Relaxed structures: Hf2SSeTe2

One point defect at a time was put into Hf2SSeTe2: S vacancy (site 1 of 2); Se vacancy (site 1 of 2). The perfect cell has 24 atoms. Its lattice was held, and the atoms relaxed.

A neutral S vacancy (site 1 of 2) in Hf2SSeTe2 (Cm), 24-atom cell, relaxed in PBE+D3(BJ):
23
Lattice="0 7.5203 0 1.5355 -3.7601 -6.34 -13.1522 -1.8801 -0.1325" pbc="T T T"
Te -3.135 -1.893 -6.386
Te -3.139 1.892 -6.385
S -6.585 -3.76 -6.113
S -6.574 0 -6.118
Te -10.148 -3.764 -5.11
Te -10.146 0.005 -5.11
Hf -5.527 -1.88 -4.806
Hf -5.53 1.88 -4.803
S -0.396 0.001 -4.677
Hf 0.698 -1.827 -3.273
Hf 0.7 1.827 -3.272
Te -3.986 -0.001 -3.242
Te -3.974 3.761 -3.249
Te -7.784 -1.886 -3.042
Te -7.784 1.886 -3.037
Se -11.188 -1.881 -2
Se -11.252 1.88 -2.044
Se -1.352 1.862 -1.558
Se -1.353 5.658 -1.557
Hf -6.278 0.001 -1.514
Hf -6.253 3.759 -1.506
Hf -0.066 0 -0.145
Hf -0.129 3.76 -0.135

A neutral Se vacancy (site 1 of 2) in Hf2SSeTe2 (Cm), 24-atom cell, relaxed in PBE+D3(BJ):
23
Lattice="0 7.5203 0 1.5355 -3.7601 -6.34 -13.1522 -1.8801 -0.1325" pbc="T T T"
S -6.554 -3.745 -6.12
S -6.559 -0.015 -6.12
Te -10.14 -3.759 -5.09
Te -10.176 -0.002 -5.093
Hf -5.465 -1.879 -4.811
Hf -5.521 1.879 -4.826
S -0.393 0.001 -4.668
S -0.392 3.759 -4.669
Hf 0.676 -1.88 -3.269
Hf 0.66 1.88 -3.292
Te -3.953 0.025 -3.247
Te -3.956 3.736 -3.242
Te -7.768 -1.88 -3.079
Te -7.789 1.881 -3.064
Se -11.241 -1.863 -1.98
Se -11.245 1.863 -1.979
Hf -6.273 -0.002 -1.532
Hf -6.273 3.763 -1.536
Se -1.357 5.641 -1.514
Hf -0.114 0.024 -0.109
Te -4.643 1.879 -0.099
Hf -0.117 3.736 -0.11
Te -4.677 5.641 -0.08
